Tetragonal NaRbS from first principles

NaRbS was derived from CsRbS (P42/mmc) by replacing Cs by Na.

How was it computed?
We optimised the atoms and lattice with plane-wave HSE06 in VASP, keeping the symmetry. We then ran G0W0@HSE06 (VASP) on the result. For comparison we relaxed it with r2SCAN (VASP) and the machine-learned potential PET-OMAD-S.

Computing times, on virtual CPUs of a shared Intel Xeon server
Method | k-points | One run
HSE06 (VASP) | 4×4×3 | 5.1 min on 4 CPUs
r2SCAN (VASP) | 5×5×3 | 80 s on 1 CPU
r2SCAN+rVV10 (VASP) | 5×5×3 | 2.5 min on 1 CPU
MN15-L (VASP) | 5×5×3 | 14 min on 1 CPU
DSH (VASP) | 3×3×2 | 2.9 min on 1 CPU
G0W0@HSE06 (VASP) | 2×2×2 | 6 min on 16 CPUs
evGW0@r2SCAN (VASP) | 2×2×2 | 9.5 min on 6 CPUs
PET-OMAD-S | n/a | under 1 s on 1 CPU
One run is the wall time to compute the 6-atom cell from scratch, at fixed geometry with those k-points, plus any analysis of its bands, orbitals and charges, which differs between methods. One run of DSH (VASP) leaves out the run for its permittivity. Semilocal runs correct the energies, forces and stresses of HSE06 (VASP) for a coarse k-mesh, and a single run's time leaves them out.

A machine-learned potential finds that this structure, once disturbed, distorts and gains at least 98 meV per atom. The G0W0@HSE06 gap is rough, as its basis and k-mesh aren't fully converged. The formation energy's elemental references include the S8 molecule.

Where are the atoms?
The crystal is tetragonal (P42/mmc). Its primitive cell in fractional coordinates:
a, b, c = 5.181, 5.181, 7.269 Å; α, β, γ = 90°, 90°, 90°
S 0 0.5 0
S 0.5 0 0.5
Rb 0.5 0.5 0.25
Rb 0.5 0.5 0.75
Na 0 0 0.25
Na 0 0 0.75

What does the calculation predict?
Band gap (eV): HSE06 gives 2.49, G0W0@HSE06 gives 3.43, r2SCAN gives 1.96
Formation energy (eV/atom): HSE06 gives −0.982, r2SCAN gives −1.105, PET-OMAD-S gives −0.937
Volume per atom (Å³): HSE06 gives 32.53, r2SCAN gives 32.55, PET-OMAD-S gives 31.60
Harmonic-mean electron mass (m_e): r2SCAN gives 0.340
Harmonic-mean hole mass (m_e): r2SCAN gives 2.48
Highest TO phonon at Γ (cm⁻¹): PET-OMAD-S gives 219

In HSE06 the gap is indirect; the valence edge is mainly S p; the conduction edge is mainly Na s and S s. The self-consistent evGW0@r2SCAN in the program VASP gives a band gap of 3.40 eV.

What is known of its stability?
At 0 K, PBEsol in the program Quantum ESPRESSO finds it unstable against strain.